Relaxed structures: Li2CeN2

In Li2CeN2, one N atom in 12 was replaced by C, O or S. All runs used one cell of 30 atoms, in which the atoms and the lattice relaxed.

Li2CeN2 (P-3m1), relaxed in PBEsol (VASP):
{"group": "P-3m1", "cell": {"a": 3.559, "c": 5.394}, "sites": [["Ce", "1a", 0, 0, 0], ["Li", "2d", "1/3", "2/3", 0.3943], ["N", "2d", "1/3", "2/3", 0.7747]]}

C substituting for N in Li2CeN2 (P-3m1), 1 in 12, spin-polarized, relaxed in PBEsol (VASP):
{"group": "P31m", "cell": {"a": 6.179, "c": 10.836}, "sites": [["C", "1a", 0, 0, 0.6098], ["Ce", "3c", 0, 0.3335, 0.0006], ["Ce", "3c", 0, 0.338, 0.4984], ["Li", "1a", 0, 0, 0.3034], ["Li", "1a", 0, 0, 0.807], ["Li", "2b", "1/3", "2/3", 0.3013], ["Li", "2b", "1/3", "2/3", 0.804], ["Li", "3c", 0, 0.6585, 0.6989], ["Li", "3c", 0, 0.6664, 0.1965], ["N", "1a", 0, 0, 0.1131], ["N", "2b", "1/3", "2/3", 0.112], ["N", "2b", "1/3", "2/3", 0.6127], ["N", "3c", 0, 0.6622, 0.3854], ["N", "3c", 0, 0.6657, 0.8891]]}

C substituting for N in Li2CeN2 (P-3m1), 1 in 12, spin-polarized, relaxed in r2SCAN (VASP):
{"group": "P31m", "cell": {"a": 6.2, "c": 10.917}, "sites": [["C", "1a", 0, 0, 0.6114], ["Ce", "3c", 0, 0.3338, 0.0008], ["Ce", "3c", 0, 0.3382, 0.498], ["Li", "1a", 0, 0, 0.3024], ["Li", "1a", 0, 0, 0.807], ["Li", "2b", "1/3", "2/3", 0.3008], ["Li", "2b", "1/3", "2/3", 0.8024], ["Li", "3c", 0, 0.6568, 0.6993], ["Li", "3c", 0, 0.6667, 0.1979], ["N", "1a", 0, 0, 0.1148], ["N", "2b", "1/3", "2/3", 0.1137], ["N", "2b", "1/3", "2/3", 0.6139], ["N", "3c", 0, 0.6616, 0.3841], ["N", "3c", 0, 0.6655, 0.8876]]}

O substituting for N in Li2CeN2 (P-3m1), 1 in 12, spin-polarized, relaxed in PBEsol (VASP):
{"group": "P31m", "cell": {"a": 6.155, "c": 10.832}, "sites": [["Ce", "3c", 0, 0.3336, 0.9999], ["Ce", "3c", 0, 0.3368, 0.4979], ["Li", "1a", 0, 0, 0.3015], ["Li", "1a", 0, 0, 0.8059], ["Li", "2b", "1/3", "2/3", 0.3012], ["Li", "2b", "1/3", "2/3", 0.8037], ["Li", "3c", 0, 0.666, 0.6978], ["Li", "3c", 0, 0.667, 0.1962], ["N", "1a", 0, 0, 0.1127], ["N", "2b", "1/3", "2/3", 0.1128], ["N", "2b", "1/3", "2/3", 0.6129], ["N", "3c", 0, 0.6664, 0.3868], ["N", "3c", 0, 0.6676, 0.8857], ["O", "1a", 0, 0, 0.6255]]}

O substituting for N in Li2CeN2 (P-3m1), 1 in 12, spin-polarized, relaxed in r2SCAN (VASP):
{"group": "P31m", "cell": {"a": 6.18, "c": 10.903}, "sites": [["Ce", "3c", 0, 0.3337, 0.9999], ["Ce", "3c", 0, 0.3376, 0.4976], ["Li", "1a", 0, 0, 0.3009], ["Li", "1a", 0, 0, 0.8065], ["Li", "2b", "1/3", "2/3", 0.3009], ["Li", "2b", "1/3", "2/3", 0.8018], ["Li", "3c", 0, 0.6664, 0.1975], ["Li", "3c", 0, 0.6674, 0.6982], ["N", "1a", 0, 0, 0.113], ["N", "2b", "1/3", "2/3", 0.1133], ["N", "2b", "1/3", "2/3", 0.6148], ["N", "3c", 0, 0.6664, 0.3846], ["N", "3c", 0, 0.668, 0.8853], ["O", "1a", 0, 0, 0.6285]]}

S substituting for N in Li2CeN2 (P-3m1), 1 in 12, spin-polarized, relaxed in PBEsol (VASP):
{"group": "P31m", "cell": {"a": 6.218, "c": 11.087}, "sites": [["Ce", "3c", 0, 0.336, 0.0037], ["Ce", "3c", 0, 0.3512, 0.4867], ["Li", "1a", 0, 0, 0.3018], ["Li", "1a", 0, 0, 0.8327], ["Li", "2b", "1/3", "2/3", 0.2928], ["Li", "2b", "1/3", "2/3", 0.8114], ["Li", "3c", 0, 0.6396, 0.6999], ["Li", "3c", 0, 0.673, 0.1944], ["N", "1a", 0, 0, 0.1118], ["N", "2b", "1/3", "2/3", 0.1121], ["N", "2b", "1/3", "2/3", 0.6059], ["N", "3c", 0, 0.662, 0.893], ["N", "3c", 0, 0.6715, 0.3799], ["S", "1a", 0, 0, 0.6364]]}

S substituting for N in Li2CeN2 (P-3m1), 1 in 12, spin-polarized, relaxed in r2SCAN (VASP):
{"group": "P31m", "cell": {"a": 6.246, "c": 11.143}, "sites": [["Ce", "3c", 0, 0.3366, 0.0035], ["Ce", "3c", 0, 0.3525, 0.4868], ["Li", "1a", 0, 0, 0.3015], ["Li", "1a", 0, 0, 0.8332], ["Li", "2b", "1/3", "2/3", 0.292], ["Li", "2b", "1/3", "2/3", 0.8094], ["Li", "3c", 0, 0.6395, 0.701], ["Li", "3c", 0, 0.6738, 0.1947], ["N", "1a", 0, 0, 0.1121], ["N", "2b", "1/3", "2/3", 0.1123], ["N", "2b", "1/3", "2/3", 0.6092], ["N", "3c", 0, 0.6615, 0.8926], ["N", "3c", 0, 0.6708, 0.3776], ["S", "1a", 0, 0, 0.6385]]}
